Computed properties of TiNb7 (P4/mmm)

TiNb7 was derived from TiW7 (P4/mmm) by replacing W by Nb.

We optimised the atoms and lattice with plane-wave r2SCAN in VASP, keeping the symmetry. For comparison we relaxed it with PBEsol (Quantum ESPRESSO) and the machine-learned potential SevenNet-l3i5.

Computing times, on virtual CPUs of a shared AMD EPYC server
Method | k-points | One run
r2SCAN (VASP) | 8×8×6 | not given
r2SCAN (GPAW) | 8×8×6 | 6.3 min on 8 CPUs
PBEsol (Quantum ESPRESSO) | 8×8×6 | not given
MS-PBEl (VASP) | 8×8×6 | not given
SevenNet-l3i5 | n/a | under 1 s on 1 CPU
PBEsol+DMFT (w2dynamics) | 8×8×6 | not given
One run is the wall time to compute the 8-atom cell from scratch, at fixed geometry with those k-points, plus any analysis of its bands, orbitals and charges, which differs between methods. DMFT's k-points and times are for primitive cells, which can have fewer atoms, and one run covers its bands and all the iterations of its loop.

The density of states is a broadened average over interpolated bands, and can be 20% or more from the value at the Fermi level itself.

data_TiNb7
_symmetry_space_group_name_H-M 'P4/mmm'
_symmetry_Int_Tables_number 123
_cell_length_a 4.655
_cell_length_b 4.655
_cell_length_c 6.593
_cell_angle_alpha 90
_cell_angle_beta 90
_cell_angle_gamma 90
loop_
_atom_site_label
_atom_site_fract_x
_atom_site_fract_y
_atom_site_fract_z
Ti1 0 0 0
Nb1 0 0 0.5
Nb2 0.5 0.5 0
Nb3 0.5 0.5 0.5
Nb4 0 0.5 0.2524

Property | r2SCAN | PBEsol | SevenNet-l3i5
Formation energy (eV/atom) | 0.017 | 0.011 | 0.009
Volume per atom (Å³) | 17.86 | 17.33 | 18.13
Density of states at E_F (states/eV per atom) | 1.58 | 1.62 | n/a

It has no band gap in r2SCAN, and the states at the Fermi level are mainly Nb d. The tight-binding model GFN1-xTB has no result, as it failed a test of convergence. Dynamical mean-field theory (PBEsol+DMFT in w2dynamics; U = 3 eV and J = 0.48 eV on Nb d; U = 3.7 eV and J = 0.57 eV on Ti d) describes the paramagnet at 600 K. Such results depend on U and J. The paramagnet is a Fermi liquid. It has a mass enhancement of 1.1 and no large unscreened d moment.

At 0 K, SevenNet-l3i5 finds almost no stiffness against one strain.